Relaxed structures: Ti4TaRu

Films of Ti4TaRu were cut with (010) or (110) faces. Each has the bulk's composition, and bare surfaces. Indices refer to the conventional cell of the ordered crystal (C2/m). On the hexagonal axes of the simpler crystal in which Ru and Ta aren't told apart, (010) is of the type {11-20} and (110) is of the type {10-10}. The in-plane lattice was held at the bulk's, and all atoms relaxed.

Ti4TaRu (C2/m), relaxed in r2SCAN+SOC:
{"group": "C2/m", "cell": {"a": 9.526, "b": 4.501, "c": 5.529, "beta": 124.54}, "sites": [["Ru", "2c", 0, 0, 0.5], ["Ta", "2a", 0, 0, 0], ["Ti", "4i", 0.1552, 0.5, 0.8139], ["Ti", "4i", 0.1923, 0.5, 0.3366]]}

The (010) surface of Ti4TaRu (C2/m), 11.1 Å film, relaxed in r2SCAN:
30
Lattice="7.844 -0.002 0 -0.0857 5.5314 0 0 0 21.896" pbc="T T F"
Ti 6.29 0.833 6.405
Ti 1.468 4.697 6.405
Ti 1.183 1.908 6.622
Ta 3.879 2.765 6.573
Ti 6.575 3.622 6.622
Ru 3.922 -0.001 6.68
Ta 0 0 8.626
Ti 2.684 0.86 8.715
Ti 5.342 1.966 8.682
Ru -0.043 2.766 8.692
Ti 2.416 3.563 8.682
Ti 5.075 4.669 8.715
Ru 3.922 -0.001 10.948
Ti 6.332 0.793 10.948
Ti 1.171 1.896 10.948
Ta 3.879 2.765 10.948
Ti 6.587 3.634 10.948
Ti 1.426 4.737 10.948
Ti 2.684 0.86 13.181
Ti 5.342 1.966 13.214
Ru -0.043 2.766 13.204
Ti 2.416 3.563 13.214
Ti 5.075 4.669 13.181
Ta 0 0 13.27
Ru 3.922 -0.001 15.216
Ti 1.183 1.908 15.274
Ta 3.879 2.765 15.323
Ti 6.575 3.622 15.274
Ti 6.29 0.833 15.491
Ti 1.468 4.697 15.491

The (010) surface of Ti4TaRu (C2/m), 11.1 Å film, relaxed in PBEsol:
30
Lattice="7.7655 -0.0001 0 -0.0836 5.4953 0 0 0 21.896" pbc="T T F"
Ti 6.25 0.836 6.469
Ti 1.432 4.659 6.469
Ta 3.841 2.748 6.606
Ru 3.883 0 6.725
Ti 1.186 1.898 6.656
Ti 6.496 3.598 6.656
Ta 0 0 8.65
Ti 2.652 0.858 8.741
Ti 5.27 1.944 8.71
Ru -0.042 2.748 8.715
Ti 2.412 3.551 8.71
Ti 5.03 4.638 8.741
Ru 3.883 0 10.948
Ti 6.294 0.801 10.948
Ti 1.158 1.889 10.948
Ta 3.841 2.748 10.948
Ti 6.524 3.606 10.948
Ti 1.388 4.694 10.948
Ta 0 0 13.246
Ti 2.652 0.858 13.155
Ti 5.27 1.944 13.186
Ru -0.042 2.748 13.181
Ti 2.412 3.551 13.186
Ti 5.03 4.638 13.155
Ru 3.883 0 15.171
Ti 1.186 1.898 15.24
Ti 6.496 3.598 15.24
Ta 3.841 2.748 15.29
Ti 6.25 0.836 15.427
Ti 1.432 4.659 15.427

The (010) surface of Ti4TaRu (C2/m), 11.1 Å film, relaxed in r2SCAN+SOC:
30
Lattice="7.8477 -0.0038 0 -0.087 5.5285 0 0 0 21.896" pbc="T T F"
Ti 6.29 0.836 6.405
Ti 1.47 4.689 6.405
Ti 1.182 1.905 6.624
Ta 3.88 2.762 6.573
Ti 6.578 3.62 6.624
Ru 3.924 -0.002 6.684
Ta 0 0 8.626
Ti 2.684 0.861 8.716
Ti 5.346 1.962 8.683
Ru -0.044 2.764 8.694
Ti 2.415 3.562 8.683
Ti 5.076 4.664 8.716
Ru 3.924 -0.002 10.948
Ti 6.337 0.793 10.948
Ti 1.171 1.893 10.948
Ta 3.88 2.762 10.948
Ti 6.59 3.632 10.948
Ti 1.423 4.732 10.948
Ti 2.684 0.861 13.18
Ti 5.346 1.962 13.213
Ru -0.044 2.764 13.202
Ti 2.415 3.562 13.213
Ti 5.076 4.664 13.18
Ta 0 0 13.27
Ru 3.924 -0.002 15.212
Ti 1.182 1.905 15.272
Ta 3.88 2.762 15.323
Ti 6.578 3.62 15.272
Ti 6.29 0.836 15.491
Ti 1.47 4.689 15.491

The (110) surface of Ti4TaRu (C2/m), 11.6 Å film, relaxed in r2SCAN:
18
Lattice="5.2687 -0.0095 0 -2.4208 4.7522 0 0 0 23.378" pbc="T T F"
Ti 2.711 3.851 6.604
Ti 0.747 1.772 6.65
Ta 3.389 1.142 7.734
Ru -0.505 3.538 7.892
Ti 1.773 3.078 8.943
Ti 0.522 0.654 9.065
Ti -1.005 2.801 10.398
Ti 3.104 0.353 10.47
Ta 1.439 2.293 11.689
Ru 2.863 4.664 11.689
Ti -0.226 4.232 12.908
Ti 3.883 1.785 12.98
Ti 2.357 3.932 14.313
Ti 1.106 1.508 14.436
Ru 3.384 1.048 15.486
Ta -0.51 3.444 15.644
Ti 2.132 2.814 16.728
Ti 0.167 0.734 16.774

The (110) surface of Ti4TaRu (C2/m), 11.6 Å film, relaxed in PBEsol:
18
Lattice="5.2203 0.0003 0 -2.3897 4.7106 0 0 0 23.378" pbc="T T F"
Ti 0.76 1.746 6.694
Ti 2.663 3.835 6.66
Ta 3.354 1.14 7.788
Ru -0.489 3.509 7.93
Ti 1.78 3.061 8.986
Ti 0.516 0.649 9.093
Ti -0.983 2.773 10.411
Ti 3.056 0.364 10.47
Ta 1.43 2.278 11.689
Ru 2.846 4.633 11.689
Ti -0.195 4.191 12.908
Ti 3.844 1.782 12.967
Ti 2.344 3.907 14.285
Ti 1.081 1.494 14.392
Ru 3.349 1.046 15.448
Ta -0.494 3.415 15.59
Ti 0.198 0.72 16.718
Ti 2.101 2.809 16.684

The (110) surface of Ti4TaRu (C2/m), 11.6 Å film, relaxed in r2SCAN+SOC:
18
Lattice="5.268 -0.0118 0 -2.4225 4.7526 0 0 0 23.378" pbc="T T F"
Ti 0.745 1.769 6.65
Ti 2.708 3.849 6.605
Ta 3.386 1.14 7.735
Ru -0.507 3.538 7.893
Ti 1.771 3.078 8.943
Ti 0.52 0.655 9.069
Ti -1.007 2.8 10.397
Ti 3.101 0.351 10.47
Ta 1.438 2.292 11.689
Ru 2.861 4.662 11.689
Ti -0.225 4.232 12.908
Ti 3.883 1.784 12.981
Ti 2.356 3.929 14.309
Ti 1.105 1.505 14.435
Ru 3.383 1.046 15.485
Ta -0.51 3.444 15.644
Ti 2.131 2.815 16.728
Ti 0.169 0.734 16.773
